Relaxed structures: TlCl

In TlCl, every Cl atom was replaced by Br or I. Each began in the structure of TlCl, and the atoms and the lattice relaxed within its symmetry.

TlBr (Pm-3m), unstable to distortion according to a learned potential, relaxed in PBE (VASP):
{"group": "Pm-3m", "cell": {"a": 4.052}, "sites": [["Br", "1b", 0.5, 0.5, 0.5], ["Tl", "1a", 0, 0, 0]]}

TlI (Pm-3m), unstable to distortion according to a learned potential, relaxed in PBE (VASP):
{"group": "Pm-3m", "cell": {"a": 4.286}, "sites": [["I", "1b", 0.5, 0.5, 0.5], ["Tl", "1a", 0, 0, 0]]}

TlBr (Pm-3m), held on the lattice of TlCl, relaxed in PBE (VASP):
{"group": "Pm-3m", "cell": {"a": 3.897}, "sites": [["Br", "1b", 0.5, 0.5, 0.5], ["Tl", "1a", 0, 0, 0]]}
